Computed properties of TaMoNi12Ga2 (I4/mmm)

This crystal was built from WNi6Ga (P4/mmm) by replacing 50% of the W by Ta in an ordered pattern, then replacing W by Mo.

Method
VASP relaxed the cell in r2SCAN, with PBE PAW potentials (Ni, Ga_d, Mo_sv, Ta_pv), a 500 eV cutoff, Gaussian smearing of 0.1 eV. A copy was also relaxed with PBEsol (VASP) and the machine-learned potential MACE-MPA-0.

Computing times, on virtual CPUs of a shared AMD EPYC server
Method | k-points | One run
r2SCAN (VASP) | 6×6×6 | not given
r2SCAN (GPAW) | 6×6×6 | 35 min on 8 CPUs
PBEsol (VASP) | 6×6×6 | not given
MACE-MPA-0 | n/a | under 1 s on 1 CPU
One run is the wall time to compute the 16-atom cell from scratch, at fixed geometry with those k-points, plus any analysis of its bands, orbitals and charges, which differs between methods.

The properties listed below are for a state with no moment on Ni. The density of states is a broadened average over interpolated bands, and can be 20% or more from the value at the Fermi level itself.

Structure
The crystal is tetragonal (I4/mmm). Its primitive cell in POSCAR format:
TaMoNi12Ga2
1.0
-3.5846 3.5846 0
-3.5846 -3.5846 0
3.5846 0 7.1183
Ni Ga Ta Mo
12 2 1 1
Direct
0 0.5 0
0.5 0 0
0.25 0.75 0.5
0.75 0.25 0.5
0.3785 0.873 0.2515
0.873 0.3785 0.2515
0.6215 0.127 0.7485
0.127 0.6215 0.7485
0.873 0.873 0.2515
0.3785 0.3785 0.2515
0.127 0.127 0.7485
0.6215 0.6215 0.7485
0.2483 0.2483 0.4966
0.7517 0.7517 0.5034
0 0 0
0.5 0.5 0

Stability
At 0 K, MACE-MPA-0 finds no imaginary vibration in a supercell of 64 atoms.

Properties
Method | Formation energy (eV/atom) | Volume per atom (Å³) | Bulk modulus (GPa) | Density of states within 0.4 eV of E_F (states/eV per atom)
r2SCAN | −0.252 | 11.43 | n/a | 0.56
PBEsol | −0.309 | 11.33 | n/a | 0.58
MACE-MPA-0 | −0.277 | 11.74 | 202 | n/a

It has no band gap in r2SCAN, and the states at the Fermi level are mainly Ni d and Mo d.